Relaxed structures: LaLuY2O6

Biaxial strain was applied to LaLuY2O6 in the (0001) plane. Positive strain is tensile. Indices refer to the conventional cell of the ordered crystal (P3m1). The atoms and the rest of the lattice relaxed, so that the only stress is the imposed one.

LaLuY2O6 (P3m1), relaxed in PBE (Quantum ESPRESSO):
{"group": "P3m1", "cell": {"a": 3.711, "c": 11.846}, "sites": [["La", "1a", 0, 0, 0.8783], ["Lu", "1a", 0, 0, 0.3749], ["O", "1a", 0, 0, 0.1875], ["O", "1a", 0, 0, 0.6628], ["O", "1b", "1/3", "2/3", 0.012], ["O", "1b", "1/3", "2/3", 0.4905], ["O", "1c", "2/3", "1/3", 0.3299], ["O", "1c", "2/3", "1/3", 0.8118], ["Y", "1c", "2/3", "1/3", 0.1381], ["Y", "1c", "2/3", "1/3", 0.6142]]}

LaLuY2O6 (P3m1), -0.75% biaxial strain in the (0001) plane, relaxed in PBE (Quantum ESPRESSO):
{"group": "P3m1", "cell": {"a": 3.684, "c": 11.947}, "sites": [["La", "1a", 0, 0, 0.8785], ["Lu", "1a", 0, 0, 0.3747], ["O", "1a", 0, 0, 0.1879], ["O", "1a", 0, 0, 0.6635], ["O", "1b", "1/3", "2/3", 0.0123], ["O", "1b", "1/3", "2/3", 0.4906], ["O", "1c", "2/3", "1/3", 0.3293], ["O", "1c", "2/3", "1/3", 0.8114], ["Y", "1c", "2/3", "1/3", 0.1379], ["Y", "1c", "2/3", "1/3", 0.614]]}

LaLuY2O6 (P3m1), -1.5% biaxial strain in the (0001) plane, relaxed in PBE (Quantum ESPRESSO):
{"group": "P3m1", "cell": {"a": 3.656, "c": 12.048}, "sites": [["La", "1a", 0, 0, 0.8787], ["Lu", "1a", 0, 0, 0.3745], ["O", "1a", 0, 0, 0.1882], ["O", "1a", 0, 0, 0.6641], ["O", "1b", "1/3", "2/3", 0.0126], ["O", "1b", "1/3", "2/3", 0.4906], ["O", "1c", "2/3", "1/3", 0.3287], ["O", "1c", "2/3", "1/3", 0.8111], ["Y", "1c", "2/3", "1/3", 0.1376], ["Y", "1c", "2/3", "1/3", 0.6138]]}

LaLuY2O6 (P3m1), -2.25% biaxial strain in the (0001) plane, relaxed in PBE (Quantum ESPRESSO):
{"group": "P3m1", "cell": {"a": 3.628, "c": 12.152}, "sites": [["La", "1a", 0, 0, 0.879], ["Lu", "1a", 0, 0, 0.3744], ["O", "1a", 0, 0, 0.1886], ["O", "1a", 0, 0, 0.6645], ["O", "1b", "1/3", "2/3", 0.013], ["O", "1b", "1/3", "2/3", 0.4907], ["O", "1c", "2/3", "1/3", 0.3283], ["O", "1c", "2/3", "1/3", 0.8108], ["Y", "1c", "2/3", "1/3", 0.1373], ["Y", "1c", "2/3", "1/3", 0.6134]]}

LaLuY2O6 (P3m1), -2.25% biaxial strain in the (0001) plane, other dimensions held, relaxed in PBE (Quantum ESPRESSO):
{"group": "P3m1", "cell": {"a": 3.628, "c": 11.846}, "sites": [["La", "1a", 0, 0, 0.879], ["Lu", "1a", 0, 0, 0.3755], ["O", "1a", 0, 0, 0.1881], ["O", "1a", 0, 0, 0.6642], ["O", "1b", "1/3", "2/3", 0.0129], ["O", "1b", "1/3", "2/3", 0.4909], ["O", "1c", "2/3", "1/3", 0.3296], ["O", "1c", "2/3", "1/3", 0.8103], ["Y", "1c", "2/3", "1/3", 0.1368], ["Y", "1c", "2/3", "1/3", 0.6128]]}
